Relaxed structures from a DFT study of interstitial W in Ge (Fd-3m)

They can include metastable forms and reference structures, such as a clean host or a free molecule. Learned potentials proposed many of the starting structures, and made any amorphous part.

A periodic cell (Ge54W, charge +4), relaxed in r2SCAN:
55
Lattice="8.5147 -8.5147 0 8.5147 0 8.5147 0 -8.5147 8.5147" pbc="T T T"
Ge 7.788 -6.39 2.134
Ge 4.959 -3.562 2.132
Ge 2.056 -0.774 2.113
Ge 6.385 -7.802 3.545
Ge 3.551 -4.967 3.546
Ge 9.217 -10.651 3.613
Ge 4.967 -6.386 4.941
Ge 7.79 -9.207 4.968
Ge 10.571 -6.37 4.993
Ge 2.145 -3.563 4.968
Ge 7.794 -3.559 4.974
Ge 4.984 -0.786 4.989
Ge 9.234 -13.451 6.423
Ge 6.419 -10.634 6.422
Ge 12.031 -10.645 6.42
Ge 3.561 -7.794 6.361
Ge 9.221 -7.835 6.423
Ge 6.373 -4.978 6.364
Ge 7.819 -12.049 7.822
Ge 4.954 -9.213 7.773
Ge 10.627 -9.24 7.826
Ge 2.145 -6.4 7.773
Ge 7.79 -6.374 7.773
Ge 13.48 -6.388 7.835
Ge 4.977 -3.558 7.772
Ge 10.545 -3.472 7.935
Ge 7.885 -0.805 7.937
Ge 9.247 -16.261 9.233
Ge 6.405 -13.461 9.217
Ge 12.026 -13.444 9.182
Ge 14.843 -10.677 9.245
Ge 3.603 -10.619 9.233
Ge 9.223 -10.646 9.245
Ge 6.424 -7.845 9.182
Ge 12.043 -7.825 9.219
Ge 9.193 -5.027 9.245
Ge 4.963 -6.392 10.48
Ge 10.64 -12.059 10.63
Ge 7.811 -9.23 10.631
Ge 13.488 -9.208 10.647
Ge 10.662 -6.382 10.649
Ge 7.849 -3.51 10.642
Ge 12.094 -16.299 11.964
Ge 9.219 -13.456 12.033
Ge 14.861 -13.516 12.007
Ge 6.413 -10.653 12.03
Ge 12.034 -10.629 12.026
Ge 9.236 -7.834 12.03
W 13.472 -14.909 13.523
Ge 13.461 -11.962 13.503
Ge 10.655 -9.215 13.486
Ge 7.901 -6.412 13.51
Ge 15.003 -16.4 14.902
Ge 11.995 -13.364 14.9
Ge 9.225 -10.642 14.851

A periodic cell (Ge54W, charge +2), relaxed in r2SCAN:
55
Lattice="8.5147 -8.5147 0 8.5147 0 8.5147 0 -8.5147 8.5147" pbc="T T T"
Ge 7.783 -6.379 2.126
Ge 4.972 -3.569 2.125
Ge 2.114 -0.713 2.179
Ge 6.382 -7.803 3.548
Ge 3.551 -4.971 3.549
Ge 9.217 -10.65 3.59
Ge 7.796 -9.216 4.965
Ge 4.966 -6.387 4.955
Ge 10.579 -6.288 4.993
Ge 2.136 -3.558 4.964
Ge 7.816 -3.54 4.978
Ge 5.051 -0.787 4.98
Ge 9.226 -13.478 6.392
Ge 6.389 -10.647 6.389
Ge 12.057 -10.643 6.389
Ge 3.55 -7.803 6.377
Ge 9.228 -7.808 6.386
Ge 6.385 -4.968 6.371
Ge 13.476 -6.375 7.722
Ge 7.807 -12.061 7.786
Ge 4.958 -9.226 7.78
Ge 10.643 -9.224 7.785
Ge 2.13 -6.394 7.782
Ge 7.803 -6.38 7.776
Ge 4.973 -3.551 7.778
Ge 10.565 -3.469 7.997
Ge 7.867 -0.776 7.986
Ge 6.383 -13.483 9.181
Ge 12.036 -13.454 9.185
Ge 9.227 -10.643 9.197
Ge 6.418 -7.837 9.181
Ge 12.068 -7.8 9.18
Ge 9.267 -16.273 9.276
Ge 14.85 -10.691 9.275
Ge 3.593 -10.593 9.283
Ge 9.177 -5.017 9.275
Ge 4.965 -6.394 10.497
Ge 10.635 -12.051 10.607
Ge 7.819 -9.235 10.606
Ge 13.474 -9.204 10.639
Ge 10.665 -6.394 10.638
Ge 7.803 -3.552 10.683
Ge 12.106 -16.294 12.021
Ge 14.864 -13.533 12.025
Ge 9.211 -13.439 12.023
Ge 6.433 -10.663 12.02
Ge 12.023 -10.63 12.028
Ge 9.244 -7.849 12.025
W 13.476 -14.902 13.533
Ge 13.402 -12.001 13.502
Ge 10.638 -9.233 13.495
Ge 7.881 -6.472 13.504
Ge 15.067 -16.49 14.879
Ge 11.89 -13.3 14.895
Ge 9.222 -10.639 14.923

A periodic cell (Ge54W, charge +2, net moment 2 μB), relaxed in r2SCAN:
55
Lattice="8.5147 -8.5147 0 8.5147 0 8.5147 0 -8.5147 8.5147" pbc="T T T"
Ge 7.798 -6.385 2.139
Ge 4.965 -3.554 2.133
Ge 2.075 -0.758 2.11
Ge 9.215 -10.652 3.593
Ge 6.383 -7.803 3.556
Ge 3.551 -4.969 3.554
Ge 7.798 -9.216 4.966
Ge 4.966 -6.387 4.959
Ge 10.617 -6.359 4.982
Ge 2.137 -3.556 4.964
Ge 7.801 -3.55 4.964
Ge 4.99 -0.745 4.97
Ge 9.228 -13.469 6.404
Ge 6.403 -10.643 6.407
Ge 12.051 -10.639 6.399
Ge 3.55 -7.805 6.378
Ge 9.228 -7.815 6.401
Ge 6.384 -4.967 6.377
Ge 7.814 -12.059 7.806
Ge 4.959 -9.225 7.783
Ge 10.64 -9.227 7.803
Ge 2.132 -6.395 7.784
Ge 7.801 -6.38 7.781
Ge 13.472 -6.372 7.838
Ge 4.971 -3.549 7.781
Ge 10.566 -3.489 7.894
Ge 7.852 -0.775 7.899
Ge 9.234 -16.282 9.239
Ge 6.405 -13.463 9.229
Ge 12.036 -13.456 9.193
Ge 14.857 -10.666 9.249
Ge 3.58 -10.629 9.238
Ge 9.231 -10.645 9.222
Ge 6.413 -7.836 9.191
Ge 12.047 -7.82 9.229
Ge 9.203 -5.008 9.246
Ge 4.966 -6.391 10.513
Ge 10.64 -12.057 10.624
Ge 7.815 -9.233 10.618
Ge 7.832 -3.524 10.634
Ge 13.479 -9.217 10.651
Ge 10.651 -6.387 10.651
Ge 12.059 -16.327 11.96
Ge 9.231 -13.459 12.048
Ge 14.895 -13.49 11.999
Ge 6.41 -10.641 12.04
Ge 12.039 -10.644 12.047
Ge 9.228 -7.833 12.042
W 13.484 -14.912 13.474
Ge 13.46 -12.011 13.495
Ge 10.645 -9.225 13.482
Ge 7.864 -6.418 13.494
Ge 9.216 -10.639 14.882
Ge 14.986 -16.388 14.95
Ge 12.001 -13.382 14.957

A periodic cell (Ge54W), relaxed in r2SCAN:
55
Lattice="8.5147 -8.5147 0 8.5147 0 8.5147 0 -8.5147 8.5147" pbc="T T T"
Ge 7.816 -6.35 2.124
Ge 4.967 -3.521 2.136
Ge 2.196 -0.603 2.171
Ge 9.251 -10.648 3.485
Ge 6.383 -7.774 3.535
Ge 3.546 -4.948 3.561
Ge 7.839 -9.218 4.878
Ge 4.949 -0.594 4.928
Ge 4.97 -6.369 4.97
Ge 10.574 -6.203 5.005
Ge 2.126 -3.522 4.961
Ge 7.711 -3.447 5.06
Ge 6.452 -10.69 6.285
Ge 9.313 -7.821 6.279
Ge 9.251 -13.509 6.363
Ge 12.115 -10.649 6.366
Ge 3.557 -7.748 6.44
Ge 6.356 -4.958 6.436
Ge 4.974 -9.342 7.67
Ge 10.724 -9.198 7.746
Ge 7.932 -6.38 7.683
Ge 7.814 -12.113 7.753
Ge 13.48 -6.357 7.809
Ge 2.186 -6.319 7.895
Ge 4.92 -3.592 7.89
Ge 10.583 -3.469 7.899
Ge 7.765 -0.66 7.879
Ge 6.799 -8.217 8.842
Ge 9.287 -10.668 9.094
Ge 9.252 -16.287 9.246
Ge 6.382 -13.456 9.235
Ge 12.068 -7.778 9.236
Ge 14.885 -10.662 9.252
Ge 3.562 -10.584 9.264
Ge 9.188 -4.961 9.264
Ge 12.324 -13.729 9.448
Ge 5.438 -6.842 10.163
Ge 7.96 -9.362 10.639
Ge 13.473 -9.215 10.645
Ge 10.636 -6.371 10.649
Ge 10.551 -11.922 10.71
Ge 7.722 -3.601 10.693
Ge 12.334 -16.095 11.843
Ge 14.688 -13.746 11.834
W 12.011 -13.376 12.07
Ge 9.065 -13.329 12.112
Ge 6.357 -10.578 12.072
Ge 11.939 -10.451 12.139
Ge 9.174 -7.754 12.071
Ge 7.706 -6.344 13.44
Ge 13.347 -11.945 13.533
Ge 10.552 -9.102 13.583
Ge 14.899 -16.296 14.923
Ge 12.01 -13.389 15.046
Ge 9.175 -10.579 14.981

A periodic cell (Ge54W, charge -2), relaxed in r2SCAN with forces of up to 0.14 eV/Å left:
55
Lattice="8.5147 -8.5147 0 8.5147 0 8.5147 0 -8.5147 8.5147" pbc="T T T"
Ge 7.826 -6.34 2.134
Ge 4.932 -3.571 2.133
Ge 2.042 -0.807 2.154
Ge 9.063 -10.691 3.593
Ge 6.415 -7.736 3.603
Ge 3.485 -4.978 3.572
Ge 7.802 -3.545 4.945
Ge 4.937 -0.73 4.94
Ge 4.935 -6.381 4.992
Ge 2.042 -3.557 4.964
Ge 7.891 -9.091 5.061
Ge 9.555 -7.42 6.066
Ge 6.444 -10.641 6.325
Ge 11.974 -10.61 6.34
Ge 6.398 -4.974 6.359
Ge 9.269 -13.512 6.506
Ge 3.564 -7.809 6.483
Ge 10.606 -9.036 7.64
Ge 7.89 -6.436 7.644
Ge 4.888 -3.575 7.663
Ge 7.818 -12.035 7.818
Ge 4.984 -9.324 7.793
Ge 13.433 -6.352 7.775
Ge 10.506 -3.625 7.889
Ge 2.118 -6.454 7.957
Ge 7.552 -0.985 8.086
Ge 6.562 -7.927 9.049
Ge 9.321 -10.531 9.075
Ge 6.373 -13.476 9.214
Ge 12.164 -13.53 9.223
Ge 3.492 -10.698 9.223
Ge 11.944 -7.648 9.201
Ge 9.112 -16.43 9.257
Ge 9 -4.98 9.29
Ge 14.305 -10.883 9.593
Ge 5.214 -6.681 10.54
Ge 10.66 -11.789 10.607
Ge 7.881 -9.274 10.607
Ge 13.365 -8.913 10.662
Ge 10.497 -6.337 10.67
Ge 7.578 -3.697 10.808
W 13.261 -12.617 11.269
Ge 9.262 -13.307 11.94
Ge 12.09 -16.382 11.956
Ge 6.382 -10.646 12.045
Ge 12.07 -10.399 12.068
Ge 9.26 -7.906 12.145
Ge 15.16 -14.006 12.152
Ge 11.478 -14.092 12.571
Ge 13.425 -12.125 13.65
Ge 10.629 -9.281 13.653
Ge 7.904 -6.642 13.779
Ge 11.855 -13.574 14.948
Ge 9.108 -10.677 15.032
Ge 14.816 -16.495 15.082

A periodic cell (Ge54W, charge -2, net moment 2 μB), relaxed in r2SCAN with forces of up to 0.16 eV/Å left:
55
Lattice="8.5147 -8.5147 0 8.5147 0 8.5147 0 -8.5147 8.5147" pbc="T T T"
Ge 4.943 -3.563 2.144
Ge 7.829 -6.333 2.166
Ge 2.031 -0.824 2.171
Ge 9.042 -10.72 3.583
Ge 6.409 -7.72 3.635
Ge 3.495 -4.961 3.591
Ge 4.949 -0.736 4.934
Ge 7.912 -9.077 5.045
Ge 4.927 -6.362 5.029
Ge 7.793 -3.581 4.992
Ge 2.049 -3.539 4.978
Ge 9.553 -7.421 6.059
Ge 6.466 -10.581 6.333
Ge 11.981 -10.578 6.369
Ge 6.371 -4.973 6.446
Ge 9.213 -13.495 6.459
Ge 3.541 -7.827 6.472
Ge 10.606 -9.015 7.658
Ge 7.905 -6.452 7.658
Ge 7.818 -12.007 7.816
Ge 4.981 -9.32 7.794
Ge 13.464 -6.326 7.782
Ge 4.855 -3.548 7.754
Ge 2.025 -6.477 7.876
Ge 10.545 -3.635 7.881
Ge 7.57 -0.953 8.065
Ge 6.568 -7.943 9.048
Ge 11.986 -13.526 9.146
Ge 9.332 -10.524 9.101
Ge 6.398 -13.458 9.231
Ge 3.493 -10.693 9.232
Ge 11.991 -7.666 9.211
Ge 9.104 -16.43 9.287
Ge 9.055 -5.014 9.293
Ge 14.459 -10.827 9.598
Ge 5.048 -6.683 10.329
Ge 10.635 -11.84 10.621
Ge 7.876 -9.272 10.621
Ge 13.373 -8.96 10.715
Ge 10.548 -6.354 10.681
Ge 7.581 -3.801 10.823
W 13.304 -12.695 11.16
Ge 12.112 -16.395 11.934
Ge 9.291 -13.358 12.01
Ge 6.406 -10.663 12.066
Ge 12.04 -10.435 12.132
Ge 9.245 -7.88 12.142
Ge 6.476 -5.676 12.086
Ge 11.535 -14.128 12.627
Ge 13.488 -11.925 13.54
Ge 10.562 -9.266 13.651
Ge 7.875 -6.619 13.73
Ge 12.04 -13.413 14.911
Ge 14.824 -16.477 15.067
Ge 9.107 -10.697 15.056

A periodic cell (Ge54W, charge -4), relaxed in r2SCAN with forces of up to 0.17 eV/Å left:
55
Lattice="8.5147 -8.5147 0 8.5147 0 8.5147 0 -8.5147 8.5147" pbc="T T T"
Ge 7.727 -6.349 2.041
Ge 4.991 -3.448 2.147
Ge 2.174 -0.347 2.377
Ge 9.274 -10.56 3.54
Ge 6.368 -7.799 3.539
Ge 3.551 -4.928 3.537
Ge 10.905 -6.982 4.435
Ge 7.876 -3.651 4.911
Ge 7.763 -9.247 4.984
Ge 4.943 -6.382 4.971
Ge 2.151 -3.498 4.979
Ge 5.559 -0.626 5.702
Ge 9.315 -7.797 6.291
Ge 9.186 -13.443 6.358
Ge 6.293 -10.646 6.408
Ge 12.135 -10.613 6.423
Ge 3.496 -7.805 6.393
Ge 6.402 -4.975 6.398
Ge 7.656 -0.663 7.546
Ge 12.977 -6.255 7.594
Ge 7.861 -6.418 7.745
Ge 7.696 -12.093 7.809
Ge 10.563 -9.302 7.803
Ge 2.017 -6.422 7.811
Ge 4.936 -3.598 7.842
Ge 4.903 -9.201 7.861
Ge 10.653 -3.41 7.872
Ge 6.151 -13.554 9.107
Ge 9.115 -16.404 9.242
Ge 11.979 -13.507 9.223
Ge 9.124 -10.691 9.248
Ge 14.917 -10.605 9.161
Ge 6.406 -7.753 9.222
Ge 11.993 -7.834 9.191
Ge 9.223 -4.944 9.214
Ge 3.455 -10.499 9.416
Ge 10.558 -12.113 10.644
Ge 13.464 -9.233 10.608
Ge 10.636 -6.389 10.64
Ge 7.844 -3.452 10.615
Ge 7.718 -9.269 10.665
Ge 4.945 -6.306 10.654
Ge 4.63 -8.49 11.827
Ge 14.895 -13.389 12.012
Ge 12.056 -10.698 12.033
Ge 9.242 -7.887 12.004
Ge 9.303 -13.677 12.109
Ge 6.332 -10.597 12.252
Ge 7.862 -6.334 13.248
Ge 13.379 -12.137 13.545
Ge 10.637 -9.287 13.47
W 13.49 -15.169 13.559
Ge 11.446 -13.457 14.642
Ge 9.172 -10.689 14.89
Ge 15.396 -15.389 15.465

A periodic cell (Ge54W, charge -3, net moment 1 μB), relaxed in r2SCAN with forces of up to 0.24 eV/Å left:
55
Lattice="8.5147 -8.5147 0 8.5147 0 8.5147 0 -8.5147 8.5147" pbc="T T T"
Ge 7.729 -6.357 2.041
Ge 4.967 -3.453 2.141
Ge 2.187 -0.41 2.329
Ge 9.275 -10.572 3.542
Ge 6.382 -7.806 3.54
Ge 3.554 -4.925 3.553
Ge 10.845 -6.865 4.504
Ge 7.836 -3.633 4.889
Ge 7.778 -9.242 4.985
Ge 4.945 -6.397 4.961
Ge 2.184 -3.468 4.991
Ge 5.53 -0.619 5.616
Ge 9.208 -13.429 6.345
Ge 9.309 -7.781 6.303
Ge 6.316 -10.655 6.399
Ge 3.502 -7.81 6.392
Ge 6.387 -4.974 6.383
Ge 12.161 -10.589 6.455
Ge 7.852 -6.4 7.735
Ge 13.026 -6.199 7.656
Ge 7.708 -0.734 7.652
Ge 7.723 -12.096 7.8
Ge 10.594 -9.255 7.81
Ge 4.91 -9.226 7.836
Ge 2.022 -6.418 7.79
Ge 10.605 -3.451 7.846
Ge 4.942 -3.605 7.854
Ge 6.188 -13.517 9.136
Ge 9.136 -16.389 9.238
Ge 11.974 -13.52 9.22
Ge 9.156 -10.675 9.229
Ge 14.902 -10.643 9.216
Ge 6.416 -7.774 9.181
Ge 12.009 -7.798 9.209
Ge 9.206 -4.96 9.23
Ge 3.447 -10.542 9.355
Ge 10.568 -12.105 10.633
Ge 7.746 -9.247 10.638
Ge 13.463 -9.217 10.614
Ge 4.959 -6.353 10.597
Ge 10.636 -6.376 10.655
Ge 7.829 -3.495 10.658
Ge 4.499 -8.462 11.825
Ge 14.854 -13.45 12.037
Ge 12.038 -10.677 12.02
Ge 9.238 -7.864 12.017
Ge 9.278 -13.633 12.092
Ge 6.335 -10.564 12.192
Ge 7.859 -6.349 13.311
Ge 13.381 -12.095 13.513
Ge 10.628 -9.274 13.47
W 13.469 -15.182 13.574
Ge 11.551 -13.429 14.675
Ge 9.165 -10.7 14.866
Ge 15.335 -15.552 15.475

A periodic cell (Ge54W, charge -1, net moment 1 μB), relaxed in r2SCAN with forces of up to 0.16 eV/Å left:
55
Lattice="8.5147 -8.5147 0 8.5147 0 8.5147 0 -8.5147 8.5147" pbc="T T T"
Ge 7.823 -6.33 2.143
Ge 4.971 -3.524 2.14
Ge 2.206 -0.59 2.169
Ge 9.239 -10.638 3.48
Ge 6.384 -7.774 3.535
Ge 3.543 -4.944 3.567
Ge 7.833 -9.212 4.89
Ge 4.941 -0.586 4.927
Ge 4.969 -6.37 4.973
Ge 10.585 -6.197 4.986
Ge 2.114 -3.512 4.959
Ge 7.706 -3.437 5.075
Ge 6.428 -10.686 6.279
Ge 9.313 -7.796 6.266
Ge 9.238 -13.5 6.368
Ge 12.105 -10.637 6.369
Ge 3.553 -7.748 6.443
Ge 6.346 -4.952 6.444
Ge 4.963 -9.338 7.676
Ge 10.698 -9.186 7.746
Ge 7.93 -6.37 7.683
Ge 7.802 -12.087 7.753
Ge 13.474 -6.348 7.805
Ge 2.193 -6.303 7.895
Ge 4.897 -3.595 7.898
Ge 10.575 -3.461 7.905
Ge 7.764 -0.653 7.895
Ge 6.864 -8.279 8.794
Ge 9.273 -10.655 9.118
Ge 6.387 -13.454 9.233
Ge 12.066 -7.78 9.233
Ge 9.251 -16.268 9.253
Ge 14.87 -10.657 9.255
Ge 3.562 -10.587 9.272
Ge 9.188 -4.965 9.271
Ge 12.331 -13.743 9.479
Ge 5.483 -6.879 10.089
Ge 10.58 -11.963 10.667
Ge 7.953 -9.356 10.681
Ge 13.456 -9.218 10.658
Ge 10.639 -6.374 10.654
Ge 7.709 -3.611 10.687
Ge 12.371 -16.079 11.811
Ge 14.675 -13.78 11.81
W 12.069 -13.433 12.026
Ge 9.088 -13.31 12.127
Ge 6.341 -10.581 12.09
Ge 11.927 -10.485 12.14
Ge 9.181 -7.747 12.089
Ge 7.703 -6.34 13.442
Ge 13.36 -11.964 13.514
Ge 10.551 -9.112 13.593
Ge 14.896 -16.295 14.934
Ge 12.004 -13.379 15.034
Ge 9.166 -10.571 15.003

A periodic cell (Ge54W, charge +1, net moment 1 μB), relaxed in r2SCAN with forces of up to 0.14 eV/Å left:
55
Lattice="8.5147 -8.5147 0 8.5147 0 8.5147 0 -8.5147 8.5147" pbc="T T T"
Ge 4.968 -3.558 2.115
Ge 2.086 -0.703 2.148
Ge 7.806 -6.362 2.154
Ge 3.552 -4.973 3.541
Ge 9.216 -10.647 3.582
Ge 6.388 -7.807 3.553
Ge 5.046 -0.809 4.941
Ge 7.8 -9.22 4.974
Ge 4.968 -6.388 4.956
Ge 10.697 -6.28 5.027
Ge 2.138 -3.556 4.957
Ge 7.826 -3.548 4.969
Ge 9.23 -13.482 6.385
Ge 6.375 -10.677 6.375
Ge 12.064 -10.646 6.383
Ge 3.544 -7.807 6.375
Ge 9.26 -7.79 6.366
Ge 6.388 -4.963 6.374
Ge 7.806 -12.072 7.784
Ge 4.958 -9.239 7.77
Ge 10.653 -9.22 7.78
Ge 2.131 -6.389 7.787
Ge 7.818 -6.38 7.766
Ge 13.394 -6.295 7.8
Ge 4.967 -3.552 7.786
Ge 7.784 -0.699 7.92
Ge 10.49 -3.39 7.96
Ge 6.398 -13.478 9.213
Ge 12.049 -13.47 9.201
Ge 9.239 -10.653 9.19
Ge 6.424 -7.843 9.162
Ge 12.063 -7.817 9.213
Ge 9.232 -16.267 9.257
Ge 14.848 -10.663 9.261
Ge 3.568 -10.589 9.275
Ge 9.177 -4.992 9.265
Ge 4.986 -6.411 10.503
Ge 10.642 -12.06 10.617
Ge 7.826 -9.243 10.591
Ge 10.653 -6.392 10.63
Ge 13.46 -9.227 10.667
Ge 7.792 -3.531 10.661
Ge 12.142 -16.384 11.986
Ge 14.942 -13.562 12.005
Ge 6.445 -10.678 12.012
Ge 9.255 -7.86 12.018
Ge 9.265 -13.462 12.077
Ge 12.044 -10.681 12.077
W 13.481 -14.92 13.445
Ge 13.395 -12.106 13.533
Ge 10.643 -9.244 13.483
Ge 7.902 -6.466 13.471
Ge 14.966 -16.39 14.895
Ge 9.155 -10.573 14.915
Ge 11.913 -13.312 15.074

A periodic cell (Ge54W, charge +1, net moment 3 μB), relaxed in r2SCAN:
55
Lattice="8.5147 -8.5147 0 8.5147 0 8.5147 0 -8.5147 8.5147" pbc="T T T"
Ge 7.797 -6.382 2.132
Ge 4.967 -3.551 2.13
Ge 2.104 -0.718 2.145
Ge 9.216 -10.649 3.577
Ge 6.388 -7.81 3.553
Ge 3.545 -4.964 3.552
Ge 7.803 -9.221 4.969
Ge 4.965 -6.388 4.951
Ge 10.64 -6.344 4.989
Ge 2.132 -3.55 4.966
Ge 7.807 -3.543 4.955
Ge 4.997 -0.714 4.972
Ge 9.216 -13.477 6.391
Ge 6.394 -10.658 6.393
Ge 12.061 -10.625 6.386
Ge 3.544 -7.811 6.368
Ge 9.243 -7.808 6.389
Ge 6.387 -4.965 6.367
Ge 7.803 -12.07 7.805
Ge 4.958 -9.238 7.768
Ge 10.651 -9.22 7.805
Ge 2.119 -6.398 7.768
Ge 7.815 -6.379 7.765
Ge 13.48 -6.381 7.8
Ge 4.972 -3.539 7.764
Ge 10.553 -3.475 7.921
Ge 7.867 -0.793 7.911
Ge 9.24 -16.286 9.248
Ge 6.382 -13.483 9.221
Ge 12.031 -13.455 9.154
Ge 9.229 -10.647 9.21
Ge 6.418 -7.84 9.151
Ge 12.068 -7.802 9.22
Ge 14.863 -10.681 9.261
Ge 3.576 -10.613 9.258
Ge 9.187 -5.004 9.264
Ge 4.975 -6.384 10.464
Ge 10.643 -12.064 10.608
Ge 7.811 -9.231 10.601
Ge 13.478 -9.22 10.644
Ge 10.651 -6.392 10.643
Ge 7.796 -3.556 10.674
Ge 12.11 -16.269 11.969
Ge 9.233 -13.465 12.045
Ge 14.842 -13.548 12.016
Ge 6.403 -10.634 12.04
Ge 12.043 -10.649 12.04
Ge 9.227 -7.832 12.033
Ge 13.442 -12.029 13.496
Ge 10.639 -9.234 13.471
Ge 7.85 -6.425 13.484
W 13.474 -14.907 13.646
Ge 9.22 -10.645 14.891
Ge 15.043 -16.425 14.981
Ge 11.96 -13.332 15.003

A periodic cell (Ge54W, charge +3, net moment 1 μB), relaxed in r2SCAN:
55
Lattice="8.5147 -8.5147 0 8.5147 0 8.5147 0 -8.5147 8.5147" pbc="T T T"
Ge 7.787 -6.389 2.13
Ge 4.962 -3.563 2.129
Ge 2.085 -0.745 2.141
Ge 6.385 -7.805 3.548
Ge 3.55 -4.968 3.549
Ge 9.217 -10.652 3.597
Ge 4.967 -6.388 4.948
Ge 7.795 -9.215 4.964
Ge 10.58 -6.345 4.996
Ge 2.139 -3.559 4.965
Ge 7.8 -3.553 4.972
Ge 5.003 -0.773 4.987
Ge 9.232 -13.46 6.411
Ge 6.408 -10.638 6.409
Ge 12.041 -10.645 6.405
Ge 3.556 -7.798 6.37
Ge 9.221 -7.827 6.407
Ge 6.378 -4.974 6.368
Ge 7.815 -12.054 7.809
Ge 4.957 -9.219 7.778
Ge 10.633 -9.235 7.81
Ge 2.138 -6.396 7.779
Ge 7.796 -6.379 7.775
Ge 13.479 -6.387 7.793
Ge 4.974 -3.554 7.774
Ge 7.879 -0.795 7.95
Ge 10.558 -3.474 7.951
Ge 9.255 -16.271 9.248
Ge 6.395 -13.471 9.204
Ge 12.029 -13.447 9.184
Ge 9.224 -10.644 9.23
Ge 6.419 -7.841 9.184
Ge 12.052 -7.817 9.206
Ge 14.85 -10.683 9.255
Ge 3.594 -10.609 9.252
Ge 9.188 -5.02 9.253
Ge 4.965 -6.389 10.489
Ge 10.638 -12.057 10.626
Ge 7.812 -9.23 10.625
Ge 13.485 -9.209 10.643
Ge 10.661 -6.385 10.644
Ge 7.828 -3.531 10.656
Ge 12.09 -16.295 11.978
Ge 9.217 -13.456 12.031
Ge 14.865 -13.516 12.007
Ge 6.414 -10.653 12.029
Ge 12.033 -10.63 12.029
Ge 9.237 -7.833 12.031
W 13.478 -14.904 13.528
Ge 13.445 -11.982 13.502
Ge 10.648 -9.22 13.488
Ge 7.886 -6.429 13.51
Ge 15.029 -16.434 14.902
Ge 11.957 -13.342 14.901
Ge 9.225 -10.644 14.875

A periodic cell (Ge128W, charge +2), relaxed in r2SCAN:
129
Lattice="11.353 -11.353 0 11.353 0 11.353 0 -11.353 11.353" pbc="T T T"
Ge 10.627 -9.214 2.136
Ge 7.815 -6.402 2.136
Ge 4.961 -3.52 2.166
Ge 2.151 -0.715 2.162
Ge 12.06 -13.48 3.565
Ge 9.222 -10.64 3.557
Ge 6.39 -7.808 3.557
Ge 3.55 -4.967 3.566
Ge 10.642 -12.059 4.975
Ge 7.806 -9.224 4.975
Ge 13.465 -9.221 4.958
Ge 4.971 -6.388 4.974
Ge 10.649 -6.379 4.982
Ge 7.808 -3.565 4.958
Ge 2.127 -3.548 4.975
Ge 4.939 -0.731 4.993
Ge 12.074 -16.308 6.418
Ge 9.22 -13.48 6.392
Ge 14.886 -13.497 6.421
Ge 6.385 -10.645 6.392
Ge 12.062 -10.638 6.392
Ge 3.551 -7.81 6.391
Ge 9.226 -7.804 6.392
Ge 6.392 -4.969 6.391
Ge 10.64 -14.891 7.809
Ge 7.805 -12.06 7.805
Ge 13.472 -12.057 7.81
Ge 4.971 -9.225 7.805
Ge 10.642 -9.223 7.805
Ge 16.252 -9.142 7.835
Ge 2.14 -6.39 7.808
Ge 7.808 -6.388 7.805
Ge 13.482 -6.382 7.817
Ge 4.972 -3.558 7.81
Ge 10.65 -3.548 7.817
Ge 7.879 -0.79 7.827
Ge 12.067 -19.147 9.237
Ge 9.233 -16.32 9.235
Ge 14.908 -16.328 9.237
Ge 6.389 -13.48 9.226
Ge 12.056 -13.475 9.237
Ge 17.729 -13.484 9.237
Ge 3.551 -10.641 9.226
Ge 9.225 -10.644 9.225
Ge 14.903 -10.649 9.233
Ge 6.387 -7.805 9.226
Ge 12.061 -7.806 9.226
Ge 9.223 -4.969 9.226
Ge 10.652 -17.731 10.641
Ge 7.805 -14.896 10.638
Ge 13.483 -14.9 10.63
Ge 4.97 -12.06 10.641
Ge 10.638 -12.057 10.647
Ge 16.315 -12.066 10.641
Ge 2.135 -9.225 10.639
Ge 7.807 -9.224 10.636
Ge 13.477 -9.224 10.638
Ge 19.153 -9.214 10.561
Ge 4.973 -6.392 10.647
Ge 10.643 -6.386 10.642
Ge 7.805 -3.554 10.639
Ge 13.48 -3.545 10.673
Ge 16.252 -6.317 10.819
Ge 10.701 -0.767 10.81
Ge 9.219 -19.163 12.019
Ge 17.748 -10.634 12.019
Ge 12.101 -21.961 12.119
Ge 14.898 -19.157 12.062
Ge 6.422 -16.277 12.122
Ge 12.071 -16.313 12.06
Ge 17.737 -16.317 12.063
Ge 3.558 -13.471 12.071
Ge 9.226 -13.487 12.062
Ge 14.897 -13.487 12.059
Ge 20.542 -13.521 12.118
Ge 6.389 -10.641 12.057
Ge 12.067 -10.646 12.062
Ge 9.223 -7.807 12.057
Ge 14.861 -7.842 12.119
Ge 12.054 -4.975 12.071
Ge 13.479 -17.738 13.473
Ge 10.645 -14.906 13.472
Ge 16.321 -14.896 13.473
Ge 7.8 -12.068 13.467
Ge 13.488 -12.063 13.472
Ge 19.15 -12.045 13.489
Ge 4.963 -9.229 13.468
Ge 10.651 -9.218 13.467
Ge 16.338 -9.234 13.489
Ge 7.811 -6.382 13.469
Ge 13.461 -6.379 13.515
Ge 10.649 -3.57 13.515
Ge 14.913 -21.978 14.92
Ge 12.052 -19.14 14.901
Ge 17.708 -19.128 14.868
Ge 9.242 -16.33 14.9
Ge 14.89 -16.308 14.886
Ge 20.558 -16.333 14.921
Ge 6.405 -13.464 14.925
Ge 12.078 -13.496 14.885
Ge 17.722 -13.471 14.901
Ge 9.261 -10.678 14.863
Ge 14.912 -10.661 14.901
Ge 12.051 -7.822 14.92
Ge 7.808 -9.229 16.184
Ge 16.306 -17.722 16.295
Ge 13.484 -14.901 16.319
Ge 19.156 -14.884 16.312
Ge 10.664 -12.08 16.292
Ge 16.315 -12.068 16.334
Ge 13.5 -9.227 16.311
Ge 10.665 -6.365 16.34
Ge 17.766 -21.985 17.688
Ge 20.564 -19.187 17.692
Ge 14.882 -19.127 17.701
Ge 12.072 -16.312 17.749
Ge 17.711 -16.302 17.705
Ge 9.26 -13.505 17.698
Ge 14.894 -13.491 17.75
Ge 12.086 -10.676 17.701
W 19.157 -20.577 19.209
Ge 19.088 -17.672 19.185
Ge 16.318 -14.901 19.171
Ge 13.484 -12.067 19.171
Ge 10.725 -9.298 19.185
Ge 20.737 -22.158 20.557
Ge 17.574 -18.989 20.57
Ge 14.904 -16.323 20.59
Ge 12.056 -13.474 20.591
